Crystal record: Mg4La4CdAg3In4 (P-43m)

This crystal was built from MgLaZnIn (F-43m) by replacing 25% of the Zn by Cd in an ordered pattern, then replacing Zn by Ag.

How was it computed?
The geometry is from r2SCAN (our DFT code, 500 eV cutoff) under symmetry constraints. Values from the hybrid HSE06 (our DFT code) and PBEsol (our DFT code) follow a separate relaxation.

Computing times, on virtual CPUs of a shared AMD EPYC server
Method | k-points | One run
r2SCAN (our DFT code) | 4×4×4 | 91 s on 1 CPU
r2SCAN (VASP) | 4×4×4 | not given
PBEsol (our DFT code) | 4×4×4 | 45 s on 1 CPU
r2SCAN+SOC (our DFT code) | 4×4×4 | 2.2 min on 2 CPUs
HSE06 (our DFT code) | 4×4×4 | 2 min on 8 CPUs
One run is the wall time to compute the 16-atom cell from scratch, at fixed geometry with those k-points, plus any analysis of its bands, orbitals and charges, which differs between methods.

HSE06 tends to make a metal's bands too wide and its moments too large, so a GGA is often nearer to measurement. The density of states is a broadened average over interpolated bands, and can be 20% or more from the value at the Fermi level itself.

What does the calculation predict?
Property | Method and value
Formation energy (eV/atom) | r2SCAN gives −0.417, HSE06 gives −0.430, PBEsol gives −0.375
Volume per atom (Å³) | r2SCAN gives 25.22, HSE06 gives 25.35, PBEsol gives 24.32
Bulk modulus (GPa) | r2SCAN gives 56, HSE06 gives 54, PBEsol gives 58
Density of states within 0.4 eV of E_F (states/eV per atom) | r2SCAN gives 0.38, HSE06 gives 0.32, PBEsol gives 0.42
Shear modulus (GPa) | r2SCAN gives 17, HSE06 gives 16
Debye temperature from elasticity (K) | r2SCAN gives 185, HSE06 gives 183

It has no band gap in r2SCAN. It has none in HSE06 either. GAM in the program VASP disagrees on the density of states within 0.4 eV of E_F, giving 0.78 states/eV per atom.

What is known of its stability?
At 0 K, PBEsol finds no imaginary vibration at the zone centre.

Where are the atoms?
The crystal is cubic, P-43m (No. 215), with a = 7.390 Å. Its sites are Mg 4e (0.253, 0.253, 0.253); Cd 1a (0, 0, 0); Ag 3c (0, 1/2, 1/2); In 1b (1/2, 1/2, 1/2), 3d (0, 0, 1/2); La 4e (0.251, 0.251, 0.749).